Relaxed structures: Ba2AgZn3

One point defect at a time was put into Ba2AgZn3: Ba vacancy (next to 2 Ag and 10 Zn); Zn interstitial. The perfect cell has 24 atoms. Its lattice was held, and the atoms relaxed.

Ba2AgZn3 (Fmmm), relaxed in PBEsol:
{"group": "Fmmm", "cell": {"a": 8.868, "b": 9.212, "c": 15.933}, "sites": [["Ag", "8i", 0, 0, 0.1673], ["Ba", "8f", 0.25, 0.25, 0.25], ["Ba", "8g", 0.2444, 0, 0], ["Zn", "8i", 0, 0, 0.3357], ["Zn", "16m", 0, 0.2463, 0.4175]]}

Ba2AgZn3 (Fmmm), relaxed in r2SCAN:
{"group": "Fmmm", "cell": {"a": 9.188, "b": 9.293, "c": 16.109}, "sites": [["Ag", "8i", 0, 0, 0.1679], ["Ba", "8f", 0.25, 0.25, 0.25], ["Ba", "8g", 0.2415, 0, 0], ["Zn", "8i", 0, 0, 0.3367], ["Zn", "16m", 0, 0.2441, 0.4178]]}

A neutral Ba vacancy (next to 2 Ag and 10 Zn) in Ba2AgZn3 (Fmmm), 24-atom cell, relaxed in PBEsol:
23
Lattice="-8.8681 0 0 0 -4.6058 -7.9666 0 -4.6058 7.9666" pbc="T T T"
Zn -4.464 -4.636 -5.435
Ag -8.854 -4.618 -5.336
Ba -2.246 -2.267 -3.842
Ba -6.655 -6.966 -3.698
Ag -4.496 -4.582 -2.666
Zn -8.817 -4.554 -2.609
Zn -3.973 -6.958 -1.294
Zn -0.47 -6.884 -1.299
Zn -8.135 -2.232 -1.289
Zn -5.13 -2.212 -1.283
Ba -6.614 -4.982 -0.003
Ba -2.285 -4.363 -0.003
Ba -2.15 -0.251 -0.003
Zn -3.973 -6.958 1.289
Zn -0.47 -6.884 1.293
Zn -8.135 -2.232 1.283
Zn -5.13 -2.212 1.278
Zn -8.817 -4.554 2.603
Ag -4.496 -4.582 2.66
Ba -6.655 -6.966 3.693
Ba -2.246 -2.267 3.837
Ag -8.854 -4.618 5.331
Zn -4.464 -4.636 5.429

A neutral Zn interstitial in Ba2AgZn3 (Fmmm), 24-atom cell, relaxed in PBEsol:
25
Lattice="-8.8681 0 0 0 -4.6058 -7.9666 0 -4.6058 7.9666" pbc="T T T"
Zn -4.197 -4.592 -5.42
Ag -0.089 -4.604 -5.353
Ba -6.562 -6.814 -4.109
Ba -6.578 -2.417 -3.93
Ag -4.118 -4.531 -2.766
Zn -0.234 -4.52 -2.711
Zn -4.341 -6.842 -1.455
Zn -8.839 -6.703 -1.464
Zn -4.046 -2.259 -1.374
Zn -0.261 -2.336 -1.372
Zn -6.621 -7.5 -0.974
Ba -2.067 -9.018 -0.125
Ba -6.505 -4.463 -0.112
Ba -2.217 -4.784 0.015
Ba -6.615 -0.837 0.359
Zn -4.819 -7.069 1.134
Zn -8.327 -6.987 1.14
Zn -0.372 -2.41 1.276
Zn -3.914 -2.307 1.273
Zn -8.603 -4.646 2.575
Ag -4.547 -4.634 2.626
Ba -2.149 -6.694 3.759
Ba -2.151 -2.407 4.013
Ag -8.47 -4.566 5.378
Zn -4.657 -4.561 5.444
